Relaxed structures: TaPd

In TaPd, one Ta atom in 16 was replaced by Na or Bi. All runs used one cell of 32 atoms, in which the atoms and the lattice relaxed.

Na substituting for Ta in TaPd (P4/nmm), 1 in 16, relaxed in r2SCAN:
{"group": "I4mm", "cell": {"a": 9.275, "c": 12.222}, "sites": [["Na", "2a", 0, 0, 0.0402], ["Pd", "2a", 0, 0, 0.3083], ["Pd", "2a", 0, 0, 0.8062], ["Pd", "4b", 0, 0.5, 0.3077], ["Pd", "8c", 0.248, 0.248, 0.811], ["Pd", "8d", 0, 0.2493, 0.4404], ["Pd", "8d", 0, 0.2595, 0.9417], ["Ta", "2a", 0, 0, 0.5521], ["Ta", "4b", 0, 0.5, 0.0557], ["Ta", "8c", 0.2488, 0.2488, 0.0542], ["Ta", "8d", 0, 0.2484, 0.1974], ["Ta", "8d", 0, 0.2493, 0.6969]]}

Na substituting for Ta in TaPd (P4/nmm), 1 in 16, relaxed in PBEsol:
{"group": "I4mm", "cell": {"a": 9.254, "c": 12.062}, "sites": [["Na", "2a", 0, 0, 0.0419], ["Pd", "2a", 0, 0, 0.3093], ["Pd", "2a", 0, 0, 0.8061], ["Pd", "4b", 0, 0.5, 0.3084], ["Pd", "8c", 0.2483, 0.2483, 0.8113], ["Pd", "8d", 0, 0.2496, 0.4401], ["Pd", "8d", 0, 0.2586, 0.9409], ["Ta", "2a", 0, 0, 0.5521], ["Ta", "4b", 0, 0.5, 0.0554], ["Ta", "8c", 0.2488, 0.2488, 0.0539], ["Ta", "8d", 0, 0.2488, 0.1976], ["Ta", "8d", 0, 0.2494, 0.697]]}

Na substituting for Ta in TaPd (P4/nmm), 1 in 16, relaxed in HSE06:
{"group": "I4mm", "cell": {"a": 9.246, "c": 12.277}, "sites": [["Na", "2a", 0, 0, 0.0396], ["Pd", "2a", 0, 0, 0.3087], ["Pd", "2a", 0, 0, 0.8064], ["Pd", "4b", 0, 0.5, 0.3074], ["Pd", "8c", 0.248, 0.248, 0.8109], ["Pd", "8d", 0, 0.2494, 0.4405], ["Pd", "8d", 0, 0.2598, 0.942], ["Ta", "2a", 0, 0, 0.5516], ["Ta", "4b", 0, 0.5, 0.0557], ["Ta", "8c", 0.2489, 0.2489, 0.054], ["Ta", "8d", 0, 0.2478, 0.1973], ["Ta", "8d", 0, 0.2492, 0.6971]]}

Bi substituting for Ta in TaPd (P4/nmm), 1 in 16, relaxed in r2SCAN:
{"group": "I4mm", "cell": {"a": 9.325, "c": 12.18}, "sites": [["Bi", "2a", 0, 0, 0.0436], ["Pd", "2a", 0, 0, 0.3136], ["Pd", "2a", 0, 0, 0.8065], ["Pd", "4b", 0, 0.5, 0.3072], ["Pd", "8c", 0.2489, 0.2489, 0.8104], ["Pd", "8d", 0, 0.2508, 0.4404], ["Pd", "8d", 0, 0.2632, 0.9385], ["Ta", "2a", 0, 0, 0.5509], ["Ta", "4b", 0, 0.5, 0.0563], ["Ta", "8c", 0.25, 0.25, 0.0544], ["Ta", "8d", 0, 0.2495, 0.6968], ["Ta", "8d", 0, 0.2511, 0.1991]]}

Bi substituting for Ta in TaPd (P4/nmm), 1 in 16, relaxed in PBEsol:
{"group": "I4mm", "cell": {"a": 9.299, "c": 12.039}, "sites": [["Bi", "2a", 0, 0, 0.0443], ["Pd", "2a", 0, 0, 0.3145], ["Pd", "2a", 0, 0, 0.8066], ["Pd", "4b", 0, 0.5, 0.3077], ["Pd", "8c", 0.2489, 0.2489, 0.8109], ["Pd", "8d", 0, 0.2511, 0.4399], ["Pd", "8d", 0, 0.2626, 0.938], ["Ta", "2a", 0, 0, 0.5506], ["Ta", "4b", 0, 0.5, 0.0563], ["Ta", "8c", 0.25, 0.25, 0.0542], ["Ta", "8d", 0, 0.2495, 0.6967], ["Ta", "8d", 0, 0.2512, 0.1993]]}

Bi substituting for Ta in TaPd (P4/nmm), 1 in 16, relaxed in HSE06:
{"group": "I4mm", "cell": {"a": 9.3, "c": 12.204}, "sites": [["Bi", "2a", 0, 0, 0.0436], ["Pd", "2a", 0, 0, 0.313], ["Pd", "2a", 0, 0, 0.8068], ["Pd", "4b", 0, 0.5, 0.3077], ["Pd", "8c", 0.2491, 0.2491, 0.8104], ["Pd", "8d", 0, 0.2505, 0.4403], ["Pd", "8d", 0, 0.2617, 0.9387], ["Ta", "2a", 0, 0, 0.5507], ["Ta", "4b", 0, 0.5, 0.0556], ["Ta", "8c", 0.2499, 0.2499, 0.054], ["Ta", "8d", 0, 0.2497, 0.6971], ["Ta", "8d", 0, 0.2511, 0.1992]]}
